Relaxed structures: HfWN2

One point defect at a time was put into HfWN2: N vacancy; Hf vacancy; W vacancy. The perfect cell has 36 atoms. Its lattice was held, and the atoms relaxed.

A neutral N vacancy in HfWN2 (P-6m2), 36-atom cell, relaxed in PBE (VASP):
{"group": "R3m", "cell": {"a": 8.842, "c": 17.695}, "sites": [["Hf", "9b", 0.1105, 0.5552, 0.611], ["Hf", "9b", 0.1108, 0.5554, 0.945], ["Hf", "9b", 0.1111, 0.5555, 0.2774], ["N", "3a", 0, 0, 0.0353], ["N", "3a", 0, 0, 0.1866], ["N", "3a", 0, 0, 0.3712], ["N", "3a", 0, 0, 0.7023], ["N", "3a", 0, 0, 0.8531], ["N", "18c", 0, 0.3312, 0.0346], ["N", "18c", 0.0001, 0.3327, 0.8537], ["W", "9b", 0.1089, 0.5545, 0.1119], ["W", "9b", 0.1089, 0.5545, 0.7776], ["W", "9b", 0.1103, 0.5551, 0.4441]]}

A neutral W vacancy in HfWN2 (P-6m2), 36-atom cell, relaxed in PBE (VASP):
{"group": "R3m", "cell": {"a": 8.842, "c": 17.695}, "sites": [["Hf", "3a", 0, 0, 0.0417], ["Hf", "3a", 0, 0, 0.3878], ["Hf", "3a", 0, 0, 0.7371], ["Hf", "18c", 0.0011, 0.3338, 0.3889], ["N", "9b", 0.2128, 0.4256, 0.476], ["N", "9b", 0.2128, 0.4257, 0.6351], ["N", "9b", 0.2213, 0.1107, 0.4808], ["N", "9b", 0.2219, 0.1109, 0.1451], ["N", "9b", 0.222, 0.111, 0.297], ["N", "9b", 0.2221, 0.4441, 0.2993], ["W", "3a", 0, 0, 0.22], ["W", "3a", 0, 0, 0.5576], ["W", "18c", 0.003, 0.3335, 0.5556]]}
